Relaxed structures: Ga5AlAs6

One point defect at a time was put into Ga5AlAs6: As-on-Al antisite; Ga-on-Al antisite; As-on-Ga antisite (site 3 of 3). The perfect cell has 48 atoms. Its lattice was held, and the atoms relaxed.

A neutral As-on-Al antisite in Ga5AlAs6 (R3), 48-atom cell, spin-polarized, relaxed in PBE:
{"group": "R3", "cell": {"a": 14.023, "c": 20.01}, "sites": [["Al", "9b", 0.1668, 0.3336, 0.1668], ["As", "3a", 0, 0, 0.2916], ["As", "3a", 0, 0, 0.6253], ["As", "3a", 0, 0, 0.8327], ["As", "3a", 0, 0, 0.964], ["As", "9b", 0.0002, 0.6662, 0.7915], ["As", "9b", 0.0002, 0.1749, 0.7892], ["As", "9b", 0.0007, 0.5008, 0.9576], ["As", "9b", 0.0009, 0.1673, 0.1256], ["As", "9b", 0.1666, 0.8327, 0.6246], ["As", "9b", 0.1667, 0.8331, 0.9587], ["As", "9b", 0.1668, 0.0008, 0.4583], ["Ga", "3a", 0, 0, 0.1666], ["Ga", "3a", 0, 0, 0.5003], ["Ga", "9b", 0, 0.1683, 0.0011], ["Ga", "9b", 0.0002, 0.6667, 0.3335], ["Ga", "9b", 0.0003, 0.1665, 0.3336], ["Ga", "9b", 0.0021, 0.5018, 0.1668], ["Ga", "9b", 0.1656, 0.4987, 0.3316], ["Ga", "9b", 0.167, 0.8314, 0.8343]]}

A neutral Ga-on-Al antisite in Ga5AlAs6 (R3), 48-atom cell, relaxed in PBE:
{"group": "R3", "cell": {"a": 14.023, "c": 20.01}, "sites": [["Al", "9b", 0, 0.5, 0.8333], ["As", "3a", 0, 0, 0.2916], ["As", "3a", 0, 0, 0.6248], ["As", "3a", 0, 0, 0.9582], ["As", "9b", 0, 0.5, 0.9577], ["As", "9b", 0, 0.5, 0.2916], ["As", "9b", 0.0003, 0.167, 0.125], ["As", "9b", 0.0004, 0.667, 0.125], ["As", "9b", 0.1666, 0.4996, 0.125], ["As", "9b", 0.1666, 0.4999, 0.4582], ["As", "9b", 0.1666, 0.8333, 0.9582], ["Ga", "3a", 0, 0, 0.1668], ["Ga", "3a", 0, 0, 0.5], ["Ga", "3a", 0, 0, 0.8334], ["Ga", "9b", 0.0002, 0.1668, 0.3335], ["Ga", "9b", 0.0002, 0.6668, 0.3336], ["Ga", "9b", 0.1666, 0.8333, 0.8334], ["Ga", "9b", 0.1666, 0.8333, 0.5001], ["Ga", "9b", 0.1666, 0, 0.0002], ["Ga", "9b", 0.1667, 0.4999, 0.3335]]}

A neutral As-on-Ga antisite (site 3 of 3) in Ga5AlAs6 (R3), 48-atom cell, spin-polarized, relaxed in PBE:
{"group": "R3", "cell": {"a": 14.023, "c": 20.01}, "sites": [["Al", "3a", 0, 0, 0.8339], ["Al", "9b", 0.1673, 0.8319, 0.1673], ["As", "3a", 0, 0, 0.166], ["As", "3a", 0, 0, 0.2971], ["As", "3a", 0, 0, 0.6247], ["As", "3a", 0, 0, 0.9586], ["As", "9b", 0.0003, 0.1669, 0.4589], ["As", "9b", 0.0004, 0.1756, 0.1226], ["As", "9b", 0.0006, 0.667, 0.1249], ["As", "9b", 0.0007, 0.5008, 0.2915], ["As", "9b", 0.1659, 0.0009, 0.7917], ["As", "9b", 0.1665, 0.8327, 0.9577], ["As", "9b", 0.1667, 0.3335, 0.2915], ["Ga", "3a", 0, 0, 0.4998], ["Ga", "9b", 0, 0.6665, 0.0003], ["Ga", "9b", 0.0002, 0.1684, 0.3345], ["Ga", "9b", 0.0025, 0.5018, 0.5], ["Ga", "9b", 0.1655, 0.4988, 0.6653], ["Ga", "9b", 0.1664, 0.0001, 0.667], ["Ga", "9b", 0.1667, 0.8332, 0.5002]]}
